Monoclinic La2GaAlSe6 from first principles

La2GaAlSe6 was modelled from La2GaAlO6 (C2/m; itself made from LaGaO3 by substitution) by replacing O by Se.

Method
VASP relaxed the cell in LDA, with PBE PAW potentials (Al, Ga_d, Se, La), a 520 eV cutoff, Gaussian smearing of 0.02 eV. That geometry also served for SCAN (VASP). A copy was also relaxed with the machine-learned potential MACE-MPA-0.

Computing times, on virtual CPUs of a shared server
Method | k-points | One run
LDA (VASP) | 5×5×5 | 3.8 min on 2 CPUs
SCAN (VASP) | 5×5×5 | 6.9 min on 4 CPUs
MACE-MPA-0 | n/a | under 1 s on 1 CPU
One run is the wall time to compute the 10-atom cell from scratch, at fixed geometry with those k-points, plus any analysis of its bands, orbitals and charges, which differs between methods.

A machine-learned potential finds that this structure, once disturbed, distorts and gains at least 99 meV per atom.

Structure
The crystal is monoclinic (C2/m). Its primitive cell in fractional coordinates:
a, b, c = 6.629, 6.629, 7.2 Å; α, β, γ = 117.67°, 117.67°, 61.65°
Se 0.3083 0.8075 0.3145
Se 0.6917 0.1925 0.6855
Se 0.8075 0.3083 0.3145
Se 0.1925 0.6917 0.6855
Se 0.7493 0.7493 0.1421
Se 0.2507 0.2507 0.8579
Al 0 0 0.5
Ga 0.5 0.5 0
La 0.2681 0.2681 0.2863
La 0.7319 0.7319 0.7137

Stability
At 0 K, MACE-MPA-0 finds it unstable against strain.

Properties
Method | Band gap (eV) | Formation energy (eV/atom) | Volume per atom (Å³) | Harmonic-mean electron mass (m_e)
LDA | 0.26 | −1.219 | 23.42 | n/a
MACE-MPA-0 | n/a | −1.211 | 25.48 | n/a
SCAN | 0.60 | n/a | n/a | 0.336

The LDA gap is so narrow that the bands may be crossed or inverted. Local-orbital PBE in the program CP2K has no result, as it relaxes the crystal to another structure. The hybrid HSE06@PBE in the program GPAW has no result, as it didn't converge within the allowed steps.